Relaxed structures: NaLiV2S4

In NaLiV2S4, a fraction x of the S atoms was replaced by Se. Every composition used one cell of 16 atoms with 8 of these sites, and the atoms and the lattice relaxed.

NaLiV2S4 (P-3m1), relaxed in PBEsol:
{"group": "P-3m1", "cell": {"a": 3.223, "c": 13.268}, "sites": [["Li", "1b", 0, 0, 0.5], ["Na", "1a", 0, 0, 0], ["S", "2d", "1/3", "2/3", 0.1554], ["S", "2d", "1/3", "2/3", 0.3731], ["V", "2c", 0, 0, 0.264]]}

Na2Li2V4SeS7 (Cm), relaxed in PBEsol:
{"group": "Cm", "cell": {"a": 27.319, "b": 3.243, "c": 5.617, "beta": 101.81}, "sites": [["Li", "2a", 0.2499, 0.5, 0.7483], ["Li", "2a", 0.2505, 0, 0.2524], ["Na", "2a", 0.4963, 0, 0.5015], ["Na", "2a", 0.499, 0.5, 0.9914], ["S", "2a", 0.0798, 0.5, 0.9127], ["S", "2a", 0.1873, 0, 0.52], ["S", "2a", 0.1887, 0.5, 0.0235], ["S", "2a", 0.3134, 0, 0.9799], ["S", "2a", 0.3135, 0.5, 0.4802], ["S", "2a", 0.4209, 0.5, 0.588], ["S", "2a", 0.4213, 0, 0.0865], ["Se", "2a", 0.0761, 0, 0.4114], ["V", "2a", 0.1341, 0, 0.1289], ["V", "2a", 0.1347, 0.5, 0.6411], ["V", "2a", 0.3673, 0.5, 0.8676], ["V", "2a", 0.3674, 0, 0.3665]]}

Na2Li2V4SeS7 (Cm), relaxed in r2SCAN:
{"group": "Cm", "cell": {"a": 27.331, "b": 3.294, "c": 5.705, "beta": 102.01}, "sites": [["Li", "2a", 0.2499, 0.5, 0.7485], ["Li", "2a", 0.2504, 0, 0.2522], ["Na", "2a", 0.4965, 0, 0.5021], ["Na", "2a", 0.499, 0.5, 0.9914], ["S", "2a", 0.079, 0.5, 0.9117], ["S", "2a", 0.1869, 0, 0.5199], ["S", "2a", 0.1883, 0.5, 0.0228], ["S", "2a", 0.3137, 0, 0.9802], ["S", "2a", 0.3137, 0.5, 0.4806], ["S", "2a", 0.4218, 0.5, 0.589], ["S", "2a", 0.4222, 0, 0.0876], ["Se", "2a", 0.0753, 0, 0.4102], ["V", "2a", 0.1335, 0, 0.1279], ["V", "2a", 0.134, 0.5, 0.6405], ["V", "2a", 0.3679, 0.5, 0.8683], ["V", "2a", 0.3679, 0, 0.3672]]}

Na2Li2V4Se5S3 (Cm), relaxed in PBEsol:
{"group": "Cm", "cell": {"a": 28.102, "b": 3.327, "c": 5.759, "beta": 101.72}, "sites": [["Li", "2a", 0.2494, 0.5, 0.748], ["Li", "2a", 0.2502, 0, 0.251], ["Na", "2a", 0.0002, 0.5, 0.5082], ["Na", "2a", 0.0043, 0, 0.9932], ["S", "2a", 0.0811, 0.5, 0.9131], ["S", "2a", 0.184, 0, 0.5162], ["S", "2a", 0.3139, 0, 0.981], ["Se", "2a", 0.0759, 0, 0.413], ["Se", "2a", 0.1888, 0.5, 0.0235], ["Se", "2a", 0.3108, 0.5, 0.4782], ["Se", "2a", 0.4214, 0.5, 0.5897], ["Se", "2a", 0.4236, 0, 0.0873], ["V", "2a", 0.1318, 0, 0.1326], ["V", "2a", 0.1329, 0.5, 0.633], ["V", "2a", 0.3657, 0.5, 0.8737], ["V", "2a", 0.3662, 0, 0.3583]]}

Na2Li2V4Se5S3 (Cm), relaxed in r2SCAN:
{"group": "Cm", "cell": {"a": 28.087, "b": 3.381, "c": 5.853, "beta": 101.93}, "sites": [["Li", "2a", 0.2495, 0.5, 0.7482], ["Li", "2a", 0.2502, 0, 0.2507], ["Na", "2a", 0.0003, 0.5, 0.5088], ["Na", "2a", 0.004, 0, 0.9931], ["S", "2a", 0.0801, 0.5, 0.9121], ["S", "2a", 0.1836, 0, 0.5161], ["S", "2a", 0.3143, 0, 0.9815], ["Se", "2a", 0.075, 0, 0.4113], ["Se", "2a", 0.1885, 0.5, 0.0226], ["Se", "2a", 0.311, 0.5, 0.4787], ["Se", "2a", 0.4223, 0.5, 0.5905], ["Se", "2a", 0.4244, 0, 0.0888], ["V", "2a", 0.1313, 0, 0.1319], ["V", "2a", 0.1322, 0.5, 0.6321], ["V", "2a", 0.3665, 0.5, 0.8747], ["V", "2a", 0.3668, 0, 0.3591]]}

NaLiV2Se3S (C2/m), relaxed in PBEsol:
{"group": "C2/m", "cell": {"a": 28.272, "b": 3.347, "c": 5.798, "beta": 101.82}, "sites": [["Li", "2a", 0, 0, 0], ["Li", "2d", 0, 0.5, 0.5], ["Na", "4i", 0.2494, 0.5, 0.7519], ["S", "4i", 0.0638, 0.5, 0.2309], ["Se", "4i", 0.0606, 0, 0.7277], ["Se", "4i", 0.1705, 0, 0.8385], ["Se", "4i", 0.1722, 0.5, 0.3377], ["V", "4i", 0.1152, 0, 0.1227], ["V", "4i", 0.1155, 0.5, 0.6085]]}

NaLiV2Se3S (C2/m), relaxed in r2SCAN:
{"group": "C2/m", "cell": {"a": 28.254, "b": 3.403, "c": 5.894, "beta": 102.02}, "sites": [["Li", "2a", 0, 0, 0], ["Li", "2d", 0, 0.5, 0.5], ["Na", "4i", 0.2495, 0.5, 0.752], ["S", "4i", 0.0643, 0.5, 0.2314], ["Se", "4i", 0.0609, 0, 0.7283], ["Se", "4i", 0.1715, 0, 0.8392], ["Se", "4i", 0.1732, 0.5, 0.339], ["V", "4i", 0.116, 0, 0.1237], ["V", "4i", 0.1162, 0.5, 0.6091]]}

NaLiV2Se4 (C2/m), relaxed in HSE06:
{"group": "C2/m", "cell": {"a": 5.898, "b": 3.404, "c": 14.002, "beta": 90.0}, "sites": [["Li", "2c", 0, 0, 0.5], ["Na", "2a", 0, 0, 0], ["Se", "4i", 0.1667, 0.5, 0.6275], ["Se", "4i", 0.1667, 0.5, 0.8458], ["V", "4i", 0, 0, 0.2632]]}

NaLiV2Se4 (started in C2/m), relaxed in PBEsol:
{"group": "P-3m1", "cell": {"a": 3.389, "c": 13.995}, "sites": [["Li", "1b", 0, 0, 0.5], ["Na", "1a", 0, 0, 0], ["Se", "2d", "1/3", "2/3", 0.1543], ["Se", "2d", "1/3", "2/3", 0.3735], ["V", "2c", 0, 0, 0.2638]]}

NaLiV2Se4 (started in C2/m), relaxed in r2SCAN:
{"group": "P-3m1", "cell": {"a": 3.447, "c": 13.968}, "sites": [["Li", "1b", 0, 0, 0.5], ["Na", "1a", 0, 0, 0], ["Se", "2d", "1/3", "2/3", 0.6271], ["Se", "2d", "1/3", "2/3", 0.8475], ["V", "2c", 0, 0, 0.2626]]}
